Relaxed structures: In6P2AsSb3

In In6P2AsSb3, every In atom was replaced by Al or Ga. Each began in the structure of In6P2AsSb3, and the atoms and the lattice relaxed within its symmetry.

In6P2AsSb3 (Pmm2), relaxed in PBE+D4 (CP2K):
{"group": "Pmm2", "cell": {"a": 4.441, "b": 4.442, "c": 18.753}, "sites": [["As", "1c", 0.5, 0, 0.4106], ["In", "1a", 0, 0, 0.0019], ["In", "1a", 0, 0, 0.3305], ["In", "1a", 0, 0, 0.6731], ["In", "1d", 0.5, 0.5, 0.1485], ["In", "1d", 0.5, 0.5, 0.4904], ["In", "1d", 0.5, 0.5, 0.8554], ["P", "1b", 0, 0.5, 0.9289], ["P", "1c", 0.5, 0, 0.0749], ["Sb", "1b", 0, 0.5, 0.2395], ["Sb", "1b", 0, 0.5, 0.5819], ["Sb", "1c", 0.5, 0, 0.7642]]}

Al6P2AsSb3 (Pmm2), relaxed in PBEsol (our DFT code):
{"group": "Pmm2", "cell": {"a": 4.139, "b": 4.139, "c": 17.459}, "sites": [["Al", "1a", 0, 0, 0.0022], ["Al", "1a", 0, 0, 0.3309], ["Al", "1a", 0, 0, 0.6733], ["Al", "1d", 0.5, 0.5, 0.147], ["Al", "1d", 0.5, 0.5, 0.4891], ["Al", "1d", 0.5, 0.5, 0.8574], ["As", "1c", 0.5, 0, 0.41], ["P", "1b", 0, 0.5, 0.9303], ["P", "1c", 0.5, 0, 0.0741], ["Sb", "1b", 0, 0.5, 0.239], ["Sb", "1b", 0, 0.5, 0.5813], ["Sb", "1c", 0.5, 0, 0.7653]]}

Al6P2AsSb3 (Pmm2), relaxed in PBE+D4 (CP2K):
{"group": "Pmm2", "cell": {"a": 4.137, "b": 4.137, "c": 17.44}, "sites": [["Al", "1a", 0, 0, 0.0022], ["Al", "1a", 0, 0, 0.3305], ["Al", "1a", 0, 0, 0.6737], ["Al", "1d", 0.5, 0.5, 0.1465], ["Al", "1d", 0.5, 0.5, 0.4893], ["Al", "1d", 0.5, 0.5, 0.8579], ["As", "1c", 0.5, 0, 0.4099], ["P", "1b", 0, 0.5, 0.9305], ["P", "1c", 0.5, 0, 0.0738], ["Sb", "1b", 0, 0.5, 0.2385], ["Sb", "1b", 0, 0.5, 0.5816], ["Sb", "1c", 0.5, 0, 0.7657]]}

Ga6P2AsSb3 (Pmm2), relaxed in r2SCAN (our DFT code):
{"group": "Pmm2", "cell": {"a": 4.125, "b": 4.125, "c": 17.454}, "sites": [["As", "1b", 0, 0.5, 0.5892], ["Ga", "1a", 0, 0, 0.3274], ["Ga", "1a", 0, 0, 0.6687], ["Ga", "1a", 0, 0, 0.998], ["Ga", "1d", 0.5, 0.5, 0.1451], ["Ga", "1d", 0.5, 0.5, 0.5098], ["Ga", "1d", 0.5, 0.5, 0.851], ["P", "1b", 0, 0.5, 0.9248], ["P", "1c", 0.5, 0, 0.0714], ["Sb", "1b", 0, 0.5, 0.2365], ["Sb", "1c", 0.5, 0, 0.4184], ["Sb", "1c", 0.5, 0, 0.7598]]}

Ga6P2AsSb3 (Pmm2), relaxed in PBE+D4 (CP2K):
{"group": "Pmm2", "cell": {"a": 4.125, "b": 4.125, "c": 17.455}, "sites": [["As", "1c", 0.5, 0, 0.411], ["Ga", "1a", 0, 0, 0.0018], ["Ga", "1a", 0, 0, 0.3315], ["Ga", "1a", 0, 0, 0.6724], ["Ga", "1d", 0.5, 0.5, 0.1493], ["Ga", "1d", 0.5, 0.5, 0.4904], ["Ga", "1d", 0.5, 0.5, 0.8545], ["P", "1b", 0, 0.5, 0.9284], ["P", "1c", 0.5, 0, 0.0753], ["Sb", "1b", 0, 0.5, 0.2404], ["Sb", "1b", 0, 0.5, 0.5816], ["Sb", "1c", 0.5, 0, 0.7634]]}

Ga6P2AsSb3 (Pmm2), held on the lattice of In6P2AsSb3, relaxed in PBEsol (our DFT code):
{"group": "Pmm2", "cell": {"a": 4.413, "b": 4.414, "c": 18.648}, "sites": [["As", "1c", 0.5, 0, 0.411], ["Ga", "1a", 0, 0, 0.0019], ["Ga", "1a", 0, 0, 0.3306], ["Ga", "1a", 0, 0, 0.6727], ["Ga", "1d", 0.5, 0.5, 0.15], ["Ga", "1d", 0.5, 0.5, 0.4911], ["Ga", "1d", 0.5, 0.5, 0.8537], ["P", "1b", 0, 0.5, 0.9281], ["P", "1c", 0.5, 0, 0.0756], ["Sb", "1b", 0, 0.5, 0.2404], ["Sb", "1b", 0, 0.5, 0.5821], ["Sb", "1c", 0.5, 0, 0.763]]}

Ga6P2AsSb3 (Pmm2), held on the lattice of In6P2AsSb3, relaxed in PBE+D4 (CP2K):
{"group": "Pmm2", "cell": {"a": 4.441, "b": 4.442, "c": 18.754}, "sites": [["As", "1c", 0.5, 0, 0.4115], ["Ga", "1a", 0, 0, 0.0018], ["Ga", "1a", 0, 0, 0.3314], ["Ga", "1a", 0, 0, 0.672], ["Ga", "1d", 0.5, 0.5, 0.1507], ["Ga", "1d", 0.5, 0.5, 0.4913], ["Ga", "1d", 0.5, 0.5, 0.8528], ["P", "1b", 0, 0.5, 0.9276], ["P", "1c", 0.5, 0, 0.0758], ["Sb", "1b", 0, 0.5, 0.241], ["Sb", "1b", 0, 0.5, 0.5818], ["Sb", "1c", 0.5, 0, 0.7624]]}
